Tetragonal GdAgOS from first principles

GdAgOS was derived from GdCuOSe (P4/nmm) by replacing Cu by Ag, then replacing Se by S.

We optimised the atoms and lattice with plane-wave PBEsol, keeping the symmetry. For comparison we relaxed it with the hybrid HSE06 and the machine-learned potential MACE-MPA-0.

Computing times, on virtual CPUs of a shared AMD EPYC server
Method | k-points | One run
PBEsol | 7×7×3 | 29 s on 1 CPU
r2SCAN | 7×7×3 | 31 s on 1 CPU
DD-r2SCANH | 4×4×2 | 71 s on 2 CPUs
HSE06 | 4×4×2 | 55 s on 2 CPUs
MACE-MPA-0 | n/a | under 1 s on 1 CPU
One run is the wall time to compute the 8-atom cell from scratch, at fixed geometry with those k-points, plus any analysis of its bands, orbitals and charges, which differs between methods. One run of DD-r2SCANH leaves out the run for its permittivity. Semilocal runs correct the energies, forces and stresses of HSE06 for a coarse k-mesh, and a single run's time leaves them out.

A machine-learned potential finds that this structure, once disturbed, distorts and gains at least 21 meV per atom. The formation energy's elemental references include the S8 molecule. PBEsol: Without U the 4f levels lie too near the Fermi level. HSE06: An open 4f shell can settle in one of several states, which need not be the lowest. The HSE06 k-mesh is coarse, which can put its gap about 0.05 eV off. Bulk GdAgOS was computed with parallel spins. At its relaxed geometry under PBEsol, the lower of two antiparallel starts ends within 15 meV per magnetic atom, so the true order is left open.

Property | PBEsol | HSE06 | MACE-MPA-0
Band gap (eV) | 1.09 | 2.14 | n/a
Formation energy (eV/atom) | −2.003 | −2.043 | −1.973
Spin moment per atom (μB) | 1.75 | 1.75 | n/a
Volume per atom (Å³) | 16.71 | 17.53 | 17.55
Bulk modulus (GPa) | 89 | 83 | n/a
Harmonic-mean electron mass (m_e) | 0.249 | 0.302 | n/a

In PBEsol the conduction edge is mainly Ag s, S p and S s.

At 0 K, PBEsol finds no imaginary vibration at the zone centre, though MACE-MPA-0 finds it unstable, with imaginary vibration at the zone centre (down to 27i cm⁻¹).

The crystal is tetragonal (P4/nmm). Its primitive cell in fractional coordinates:
a, b, c = 3.895, 3.895, 8.81 Å; α, β, γ = 90°, 90°, 90°
O 0 0 0.5
O 0.5 0.5 0.5
Ag 0 0 0
Ag 0.5 0.5 0
S 0.5 0 0.7967
S 0 0.5 0.2033
Gd 0.5 0 0.3699
Gd 0 0.5 0.6301